Tetragonal PtCuAgZn from first principles

This crystal was modelled from PtAuAgZn (P4mm) by replacing Au by Cu.

r2SCAN: meta-GGA DFT (our DFT code), gave the structure
HSE06: hybrid DFT (our DFT code), relaxed for itself

Computing times, on virtual CPUs of a shared AMD EPYC server
Method | k-points | One run
r2SCAN (our DFT code) | 12×12×5 | 48 s on 1 CPU
rSCAN (GPAW) | 12×12×5 | not given
HSE06 (our DFT code) | 10×10×4 | 62 s on 2 CPUs
HSE03+SOC (our DFT code) | 10×10×4 | 2.1 min on 8 CPUs
One run is the wall time to compute the 4-atom cell from scratch, at fixed geometry with those k-points, plus any analysis of its bands, orbitals and charges, which differs between methods.

The plasma energy is the unscreened one, from the bands' slopes on the Fermi surface, which was sampled on a fine grid of its own, and not on the k-mesh. It is not the plasmon's energy, which is shifted by transitions between bands. Among metals that have been measured, Drude fits to optical data mostly come within 10% of such values for simple and noble metals. They are up to about 40% lower for transition metals and their compounds, and lower still for strongly correlated ones. The mean over directions is a root mean square. Spin-orbit coupling can matter with Pt: in tests on metals with 5d elements, it lowered the plasma energy by 5% typically and 17% at most. The resistivity is only the part that phonons cause in a perfect, ordered crystal, by the Boltzmann equation with harmonic phonons and no thermal expansion. In tests, half of 74 compounds measured 1.1 to 2 times r2SCAN's value, or 1.2 to 2.1 times PBEsol's, in part from their defects. A quarter measured more, carbides often several times as much, and a few about a third less than was computed. Spin-orbit coupling is left out, and can matter with Pt: in tests with Ta, W, Re, Ir and Pt, leaving it out put the resistivity 4 to 36% low. The mean over directions is the inverse of the mean conductivity, and is near a polycrystal's value. HSE06 tends to make a metal's bands too wide and its moments too large, so a GGA is often nearer to measurement.

{"space_group": "P4mm (No. 99)", "abc_angstrom": [2.874, 2.874, 6.916], "angles": [90, 90, 90], "sites": [["Zn", "1b", 0.5, 0.5, 0.7645], ["Ag", "1b", 0.5, 0.5, 0.2913], ["Pt", "1a", 0, 0, 0.997], ["Cu", "1a", 0, 0, 0.5456]]}

At 0 K, r2SCAN finds no imaginary vibration in a supercell of 200 atoms.

Property | Method and value
Formation energy (eV/atom) | r2SCAN gives −0.177, HSE06 gives −0.225
Volume per atom (Å³) | r2SCAN gives 14.28, HSE06 gives 14.61
Resistivity from phonons at 300 K (mean over directions), in μΩ cm | r2SCAN gives 5.05
Drude plasma energy (mean over directions), in eV | r2SCAN gives 7.07

It has no band gap in r2SCAN. It has none in HSE06 or HSE03+SOC either.